Relaxed structures: HfSnO2S2

In HfSnO2S2 at 16 GPa, every S atom was replaced by Se or Te. Each began in the structure of HfSnO2S2, and the atoms and the lattice relaxed at 16 GPa within its symmetry.

HfSnO2Se2 (Cmmm), at 16 GPa, relaxed in PBEsol (VASP):
{"group": "Cmmm", "cell": {"a": 6.634, "b": 8.945, "c": 3.217}, "sites": [["Hf", "2b", 0, 0.5, 0], ["O", "4g", 0.1939, 0, 0], ["Se", "4j", 0, 0.2835, 0.5], ["Sn", "2d", 0, 0, 0.5]]}

HfSnO2Te2 (Cmmm), at 16 GPa, relaxed in PBEsol (VASP):
{"group": "Cmmm", "cell": {"a": 6.637, "b": 9.787, "c": 3.28}, "sites": [["Hf", "2b", 0, 0.5, 0], ["O", "4g", 0.1955, 0, 0], ["Sn", "2d", 0, 0, 0.5], ["Te", "4j", 0, 0.2788, 0.5]]}
